Relaxed structures: Ga3AlN4

The amount of C in Ga3AlN4 was varied, by putting it in place of one N atom (site 8 of 8) in cells of 48 and 16 atoms. In each cell the atoms and the lattice relaxed.

C substituting for N (site 8 of 8) in Ga3AlN4 (P3m1), 4.17% C, spin-polarized, relaxed in r2SCAN (VASP):
{"group": "P31m", "cell": {"a": 5.495, "c": 20.661}, "sites": [["Al", "1a", 0, 0, 0.2491], ["Al", "2b", "1/3", "2/3", 0.2489], ["Al", "3c", 0, 0.3403, 0.8769], ["C", "1a", 0, 0, 0.8461], ["Ga", "1a", 0, 0, 0.4983], ["Ga", "1a", 0, 0, 0.7518], ["Ga", "1a", 0, 0, 0.9985], ["Ga", "2b", "1/3", "2/3", 0.001], ["Ga", "2b", "1/3", "2/3", 0.4981], ["Ga", "2b", "1/3", "2/3", 0.7515], ["Ga", "3c", 0, 0.3323, 0.1263], ["Ga", "3c", 0, 0.3334, 0.3723], ["Ga", "3c", 0, 0.334, 0.6245], ["N", "1a", 0, 0, 0.0941], ["N", "1a", 0, 0, 0.3406], ["N", "1a", 0, 0, 0.5931], ["N", "2b", "1/3", "2/3", 0.0955], ["N", "2b", "1/3", "2/3", 0.3405], ["N", "2b", "1/3", "2/3", 0.5927], ["N", "2b", "1/3", "2/3", 0.8473], ["N", "3c", 0, 0.333, 0.2215], ["N", "3c", 0, 0.3332, 0.4669], ["N", "3c", 0, 0.3357, 0.7187], ["N", "3c", 0, 0.3369, 0.9687]]}

C substituting for N (site 8 of 8) in Ga3AlN4 (P3m1), 4.17% C, spin-polarized, relaxed in PBEsol (VASP):
{"group": "P31m", "cell": {"a": 5.486, "c": 20.646}, "sites": [["Al", "1a", 0, 0, 0.2491], ["Al", "2b", "1/3", "2/3", 0.2489], ["Al", "3c", 0, 0.3396, 0.8769], ["C", "1a", 0, 0, 0.8458], ["Ga", "1a", 0, 0, 0.4984], ["Ga", "1a", 0, 0, 0.7518], ["Ga", "1a", 0, 0, 0.9988], ["Ga", "2b", "1/3", "2/3", 0.0012], ["Ga", "2b", "1/3", "2/3", 0.4982], ["Ga", "2b", "1/3", "2/3", 0.7514], ["Ga", "3c", 0, 0.3322, 0.1263], ["Ga", "3c", 0, 0.3333, 0.3724], ["Ga", "3c", 0, 0.334, 0.6244], ["N", "1a", 0, 0, 0.0942], ["N", "1a", 0, 0, 0.3409], ["N", "1a", 0, 0, 0.593], ["N", "2b", "1/3", "2/3", 0.0956], ["N", "2b", "1/3", "2/3", 0.3408], ["N", "2b", "1/3", "2/3", 0.5926], ["N", "2b", "1/3", "2/3", 0.8468], ["N", "3c", 0, 0.3329, 0.2212], ["N", "3c", 0, 0.3332, 0.467], ["N", "3c", 0, 0.3357, 0.7185], ["N", "3c", 0, 0.3368, 0.969]]}

C substituting for N (site 8 of 8) in Ga3AlN4 (P3m1), 12.5% C, spin-polarized, relaxed in r2SCAN (VASP):
16
Lattice="3.172 0 0 -1.586 2.747 0 0 0 20.9078" pbc="T T T"
Ga 0 1.831 0.088
N 0 1.831 2.039
Ga 1.586 0.916 2.695
N 1.586 0.916 4.653
Al 0 1.831 5.23
N 0 1.831 7.113
Ga 1.586 0.916 7.778
N 1.586 0.916 9.728
Ga 0 1.831 10.386
N 0 1.831 12.332
Ga 1.586 0.916 12.998
N 1.586 0.916 14.935
Ga 0 1.831 15.643
C 0 1.831 17.635
Al 1.586 0.916 18.447
N 1.586 0.916 20.334

C substituting for N (site 8 of 8) in Ga3AlN4 (P3m1), 12.5% C, spin-polarized, relaxed in PBEsol (VASP):
16
Lattice="3.1664 0 0 -1.5832 2.7422 0 0 0 20.8949" pbc="T T T"
Ga 0 1.828 0.091
N 0 1.828 2.038
Ga 1.583 0.914 2.691
N 1.583 0.914 4.644
Al 0 1.828 5.227
N 0 1.828 7.117
Ga 1.583 0.914 7.78
N 1.583 0.914 9.726
Ga 0 1.828 10.382
N 0 1.828 12.324
Ga 1.583 0.914 12.99
N 1.583 0.914 14.923
Ga 0 1.828 15.63
C 0 1.828 17.612
Al 1.583 0.914 18.433
N 1.583 0.914 20.327
